Relaxed structures: AuAl2

The amount of Hf in AuAl2 was varied, by putting it in place of one Au atom in cells of 48, 24 and 12 atoms. In each cell the atoms and the lattice relaxed.

Hf substituting for Au in AuAl2 (Fm-3m), 6.25% Hf, relaxed in r2SCAN (our DFT code):
{"group": "I4mm", "cell": {"a": 12.232, "c": 11.695}, "sites": [["Al", "8c", 0.1177, 0.1177, 0.8936], ["Al", "8c", 0.119, 0.119, 0.3627], ["Al", "8c", 0.1211, 0.1211, 0.634], ["Al", "8c", 0.1542, 0.1542, 0.123], ["Al", "16e", 0.1168, 0.3704, 0.6216], ["Al", "16e", 0.1224, 0.371, 0.3695], ["Au", "2a", 0, 0, 0.5001], ["Au", "4b", 0, 0.5, 0.4939], ["Au", "8c", 0.235, 0.235, 0.4923], ["Au", "8d", 0, 0.2466, 0.7586], ["Au", "8d", 0, 0.2481, 0.2352], ["Hf", "2a", 0, 0, 0.0894]]}

Hf substituting for Au in AuAl2 (Fm-3m), 6.25% Hf, relaxed in PBEsol (our DFT code):
{"group": "I4mm", "cell": {"a": 12.216, "c": 11.669}, "sites": [["Al", "8c", 0.1173, 0.1173, 0.895], ["Al", "8c", 0.1183, 0.1183, 0.3619], ["Al", "8c", 0.1211, 0.1211, 0.6347], ["Al", "8c", 0.1545, 0.1545, 0.1228], ["Al", "16e", 0.1166, 0.37, 0.6213], ["Al", "16e", 0.1224, 0.3707, 0.3692], ["Au", "2a", 0, 0, 0.501], ["Au", "4b", 0, 0.5, 0.4935], ["Au", "8c", 0.2344, 0.2344, 0.4916], ["Au", "8d", 0, 0.2464, 0.7595], ["Au", "8d", 0, 0.2483, 0.2343], ["Hf", "2a", 0, 0, 0.0923]]}

Hf substituting for Au in AuAl2 (Fm-3m), 6.25% Hf, relaxed in HSE06 (our DFT code):
{"group": "I4mm", "cell": {"a": 12.248, "c": 11.692}, "sites": [["Al", "8c", 0.1178, 0.1178, 0.8946], ["Al", "8c", 0.1184, 0.1184, 0.3605], ["Al", "8c", 0.1209, 0.1209, 0.6366], ["Al", "8c", 0.1555, 0.1555, 0.1217], ["Al", "16e", 0.1163, 0.3699, 0.6216], ["Al", "16e", 0.1219, 0.3702, 0.369], ["Au", "2a", 0, 0, 0.5012], ["Au", "4b", 0, 0.5, 0.4936], ["Au", "8c", 0.2331, 0.2331, 0.492], ["Au", "8d", 0, 0.2468, 0.7603], ["Au", "8d", 0, 0.2478, 0.2331], ["Hf", "2a", 0, 0, 0.0954]]}

Hf substituting for Au in AuAl2 (Fm-3m), 12.5% Hf, relaxed in r2SCAN (our DFT code):
24
Lattice="0.0002 6.1306 5.9122 6.1304 -0.0004 5.9128 6.1295 6.1302 0.0005" pbc="T T T"
Hf 6.121 6.136 0.015
Al 1.895 1.366 1.574
Al 4.208 4.772 1.561
Au 6.115 3.545 2.778
Au 6.114 8.726 2.779
Al 4.754 1.914 4.379
Al 1.348 4.227 4.37
Al 4.445 4.732 4.445
Al 7.785 4.73 4.45
Al 4.445 7.538 4.446
Al 7.785 7.539 4.45
Au 9.178 3.064 5.927
Au 6.115 6.135 5.927
Au 9.179 9.205 5.927
Al 4.712 4.466 7.409
Al 7.519 4.463 7.405
Al 4.712 7.804 7.407
Al 7.519 7.806 7.405
Al 10.339 7.498 7.475
Al 8.025 10.904 7.485
Au 3.527 6.135 9.081
Au 8.707 6.135 9.071
Al 7.478 8.044 10.281
Al 10.883 10.357 10.293

Hf substituting for Au in AuAl2 (Fm-3m), 12.5% Hf, relaxed in PBEsol (our DFT code):
24
Lattice="0.0001 6.1269 5.8748 6.1273 0 5.8748 6.1272 6.1269 0.0002" pbc="T T T"
Al 1.896 1.358 1.548
Al 4.203 4.779 1.544
Au 6.113 3.56 2.753
Au 6.113 8.704 2.755
Al 4.761 1.915 4.357
Al 1.339 4.222 4.358
Al 4.437 4.733 4.417
Al 7.788 4.733 4.418
Al 4.437 7.531 4.418
Al 7.789 7.531 4.418
Au 9.175 3.067 5.889
Au 6.113 6.132 5.889
Hf 12.241 6.133 5.89
Au 9.177 9.196 5.889
Al 4.714 4.456 7.361
Al 7.512 4.456 7.361
Al 10.33 7.485 7.421
Al 4.714 7.807 7.36
Al 7.512 7.808 7.36
Al 8.024 10.906 7.421
Au 3.541 6.132 9.025
Au 8.685 6.132 9.023
Al 7.466 8.042 10.231
Al 10.888 10.349 10.234

Hf substituting for Au in AuAl2 (Fm-3m), 12.5% Hf, relaxed in HSE06 (our DFT code):
24
Lattice="0.0018 6.1428 5.8943 6.1444 0.0019 5.8942 6.1457 6.144 0.0006" pbc="T T T"
Al 1.925 1.358 1.566
Al 4.191 4.796 1.565
Au 6.13 3.595 2.752
Au 6.132 8.703 2.755
Al 4.778 1.944 4.355
Al 1.339 4.209 4.358
Al 4.443 4.751 4.434
Al 7.82 4.752 4.432
Al 4.442 7.547 4.433
Al 7.822 7.547 4.434
Au 9.202 3.079 5.909
Au 6.132 6.15 5.909
Hf 12.276 6.151 5.91
Au 9.206 9.22 5.909
Al 4.733 4.46 7.384
Al 7.529 4.461 7.386
Al 4.734 7.838 7.384
Al 7.53 7.838 7.384
Al 10.337 7.503 7.464
Al 8.072 10.939 7.461
Au 3.577 6.149 9.063
Au 8.687 6.15 9.065
Al 7.484 8.089 10.251
Al 10.924 10.356 10.254

Hf substituting for Au in AuAl2 (Fm-3m), 25% Hf, relaxed in r2SCAN (our DFT code):
{"group": "Pm-3m", "cell": {"a": 6.165}, "sites": [["Al", "8g", 0.2599, 0.2599, 0.2599], ["Au", "3c", 0, 0.5, 0.5], ["Hf", "1a", 0, 0, 0]]}

Hf substituting for Au in AuAl2 (Fm-3m), 25% Hf, relaxed in PBEsol (our DFT code):
{"group": "Pm-3m", "cell": {"a": 6.144}, "sites": [["Al", "8g", 0.2592, 0.2592, 0.2592], ["Au", "3c", 0, 0.5, 0.5], ["Hf", "1a", 0, 0, 0]]}

Hf substituting for Au in AuAl2 (Fm-3m), 25% Hf, relaxed in AM05 (VASP):
{"group": "Pm-3m", "cell": {"a": 6.139}, "sites": [["Al", "8g", 0.2594, 0.2594, 0.2594], ["Au", "3c", 0, 0.5, 0.5], ["Hf", "1a", 0, 0, 0]]}

Hf substituting for Au in AuAl2 (Fm-3m), 25% Hf, relaxed in r2SCAN+rVV10 (VASP):
{"group": "Pm-3m", "cell": {"a": 6.148}, "sites": [["Al", "8g", 0.2599, 0.2599, 0.2599], ["Au", "3c", 0, 0.5, 0.5], ["Hf", "1a", 0, 0, 0]]}

Hf substituting for Au in AuAl2 (Fm-3m), 25% Hf, relaxed in HSE06 (our DFT code):
{"group": "Pm-3m", "cell": {"a": 6.175}, "sites": [["Al", "8g", 0.2602, 0.2602, 0.2602], ["Au", "3c", 0, 0.5, 0.5], ["Hf", "1a", 0, 0, 0]]}
